Computed properties of Zn3SeTe2 (P-3m1)

Zn3SeTe2 was modelled from Pb3SeTe2 (P-3m1; itself made from PbTe by substitution) by replacing Pb by Zn.

How was it computed?
We optimised the atoms and lattice with plane-wave PBE in VASP, keeping the symmetry. For comparison we relaxed it with the machine-learned potential PET-OMAD-S.

Computing times, on virtual CPUs of a shared server
Method | k-points | One run
PBE (VASP) | 11×11×4 | 72 s on 2 CPUs
MS2 (VASP) | 11×11×4 | 5.9 min on 4 CPUs
PET-OMAD-S | n/a | under 1 s on 1 CPU
One run is the wall time to compute the 6-atom cell from scratch, at fixed geometry with those k-points, plus any analysis of its bands, orbitals and charges, which differs between methods.

A machine-learned potential finds that this structure, once disturbed, distorts and gains at least 125 meV per atom. The density of states is a broadened average over interpolated bands, and can be 20% or more from the value at the Fermi level itself.

What does the calculation predict?
Method | Formation energy (eV/atom) | Volume per atom (Å³) | Bulk modulus (GPa) | Density of states at E_F (states/eV per atom)
PBE | −0.232 | 22.48 | n/a | 0.41
PET-OMAD-S | −0.239 | 21.19 | 65 | n/a

It has no band gap in PBE.

What is known of its stability?
At 0 K, PET-OMAD-S finds it unstable, with imaginary vibration at the zone centre (down to 30i cm⁻¹).

Where are the atoms?
data_Zn3SeTe2
_symmetry_space_group_name_H-M 'P-3m1'
_symmetry_Int_Tables_number 164
_cell_length_a 3.961
_cell_length_b 3.961
_cell_length_c 9.925
_cell_angle_alpha 90
_cell_angle_beta 90
_cell_angle_gamma 120
loop_
_atom_site_label
_atom_site_fract_x
_atom_site_fract_y
_atom_site_fract_z
Se1 0 0 0
Te1 0.6667 0.3333 0.3278
Zn1 0 0 0.5
Zn2 0.3333 0.6667 0.1497